Relaxed structures: SiGe5N8

Biaxial strain was applied to SiGe5N8 in the (001) plane. Positive strain is tensile. Indices refer to the conventional cell of the ordered crystal (Pm). On the hexagonal axes of the simpler crystal in which Ge and Si aren't told apart, (001) is of the type {10-10}. The atoms and the rest of the lattice relaxed, so that the only stress is the imposed one.

SiGe5N8 (Pm), relaxed in PBEsol (GPAW):
{"group": "Pm", "cell": {"a": 8.008, "b": 3.067, "c": 8.023, "beta": 119.9}, "sites": [["Ge", "1a", 0.4087, 0, 0.1704], ["Ge", "1a", 0.8296, 0, 0.24], ["Ge", "1b", 0.164, 0.5, 0.7605], ["Ge", "1b", 0.2368, 0.5, 0.4067], ["Ge", "1b", 0.5978, 0.5, 0.8273], ["N", "1a", 0.0143, 0, 0.696], ["N", "1a", 0.3009, 0, 0.3268], ["N", "1a", 0.6694, 0, 0.3433], ["N", "1a", 0.6757, 0, 0.9744], ["N", "1b", 0.3337, 0.5, 0.6676], ["N", "1b", 0.3338, 0.5, 0.0242], ["N", "1b", 0.6983, 0.5, 0.6594], ["N", "1b", 0.9744, 0.5, 0.3121], ["Si", "1a", 0.7625, 0, 0.5913]]}

SiGe5N8 (Pm), -2.4% biaxial strain in the (001) plane, relaxed in PBEsol (GPAW):
{"group": "Pm", "cell": {"a": 7.815, "b": 2.994, "c": 8.096, "beta": 118.76}, "sites": [["Ge", "1a", 0.4052, 0, 0.1682], ["Ge", "1a", 0.8332, 0, 0.2379], ["Ge", "1b", 0.1603, 0.5, 0.7625], ["Ge", "1b", 0.2471, 0.5, 0.4192], ["Ge", "1b", 0.6018, 0.5, 0.8294], ["N", "1a", 0.0071, 0, 0.6915], ["N", "1a", 0.3118, 0, 0.3366], ["N", "1a", 0.6668, 0, 0.3376], ["N", "1a", 0.6849, 0, 0.9772], ["N", "1b", 0.325, 0.5, 0.0211], ["N", "1b", 0.3365, 0.5, 0.6736], ["N", "1b", 0.6871, 0.5, 0.6496], ["N", "1b", 0.9809, 0.5, 0.3157], ["Si", "1a", 0.7524, 0, 0.5798]]}

SiGe5N8 (Pm), -1.2% biaxial strain in the (001) plane, relaxed in PBEsol (GPAW):
{"group": "Pm", "cell": {"a": 7.911, "b": 3.03, "c": 8.06, "beta": 119.33}, "sites": [["Ge", "1a", 0.4071, 0, 0.1692], ["Ge", "1a", 0.8314, 0, 0.239], ["Ge", "1b", 0.1622, 0.5, 0.7614], ["Ge", "1b", 0.242, 0.5, 0.4129], ["Ge", "1b", 0.5997, 0.5, 0.8285], ["N", "1a", 0.0107, 0, 0.6939], ["N", "1a", 0.3065, 0, 0.3318], ["N", "1a", 0.6681, 0, 0.3405], ["N", "1a", 0.68, 0, 0.9759], ["N", "1b", 0.3296, 0.5, 0.0225], ["N", "1b", 0.335, 0.5, 0.6705], ["N", "1b", 0.6926, 0.5, 0.6544], ["N", "1b", 0.9776, 0.5, 0.3138], ["Si", "1a", 0.7574, 0, 0.5856]]}

SiGe5N8 (Pm), +1.2% biaxial strain in the (001) plane, relaxed in PBEsol (GPAW):
{"group": "Pm", "cell": {"a": 7.986, "b": 3.104, "c": 7.992, "beta": 119.06}, "sites": [["Ge", "1a", 0.2383, 0, 0.4101], ["Ge", "1a", 0.5874, 0, 0.828], ["Ge", "1b", 0.4058, 0.5, 0.1657], ["Ge", "1b", 0.7703, 0.5, 0.5963], ["Ge", "1b", 0.831, 0.5, 0.2318], ["N", "1a", 0.3196, 0, 0.0177], ["N", "1a", 0.3249, 0, 0.6706], ["N", "1a", 0.6991, 0, 0.6716], ["N", "1a", 0.9737, 0, 0.2959], ["N", "1b", 0.0395, 0.5, 0.7039], ["N", "1b", 0.3112, 0.5, 0.3373], ["N", "1b", 0.6611, 0.5, 0.9713], ["N", "1b", 0.6675, 0.5, 0.3325], ["Si", "1a", 0.1708, 0, 0.7675]]}

SiGe5N8 (Pm), +2.4% biaxial strain in the (001) plane, relaxed in PBEsol (GPAW):
{"group": "Pm", "cell": {"a": 7.948, "b": 3.141, "c": 7.957, "beta": 117.94}, "sites": [["Ge", "1a", 0.2381, 0, 0.4111], ["Ge", "1a", 0.585, 0, 0.8265], ["Ge", "1b", 0.4082, 0.5, 0.1672], ["Ge", "1b", 0.7703, 0.5, 0.595], ["Ge", "1b", 0.8318, 0.5, 0.2267], ["N", "1a", 0.3209, 0, 0.0209], ["N", "1a", 0.3236, 0, 0.6716], ["N", "1a", 0.6973, 0, 0.6682], ["N", "1a", 0.9734, 0, 0.2905], ["N", "1b", 0.04, 0.5, 0.7095], ["N", "1b", 0.3126, 0.5, 0.3405], ["N", "1b", 0.6594, 0.5, 0.9685], ["N", "1b", 0.6689, 0.5, 0.3314], ["Si", "1a", 0.1704, 0, 0.7724]]}

SiGe5N8 (Pm), +2.4% biaxial strain in the (001) plane, other dimensions held, relaxed in PBEsol (GPAW):
{"group": "Pm", "cell": {"a": 8.07, "b": 3.141, "c": 8.081, "beta": 118.99}, "sites": [["Ge", "1a", 0.235, 0, 0.4099], ["Ge", "1a", 0.5884, 0, 0.8257], ["Ge", "1b", 0.4051, 0.5, 0.1681], ["Ge", "1b", 0.7729, 0.5, 0.5962], ["Ge", "1b", 0.8281, 0.5, 0.2293], ["N", "1a", 0.3213, 0, 0.0199], ["N", "1a", 0.3256, 0, 0.671], ["N", "1a", 0.7004, 0, 0.67], ["N", "1a", 0.9708, 0, 0.2957], ["N", "1b", 0.0422, 0.5, 0.7065], ["N", "1b", 0.3071, 0.5, 0.3366], ["N", "1b", 0.6625, 0.5, 0.9686], ["N", "1b", 0.6669, 0.5, 0.3321], ["Si", "1a", 0.1738, 0, 0.7703]]}
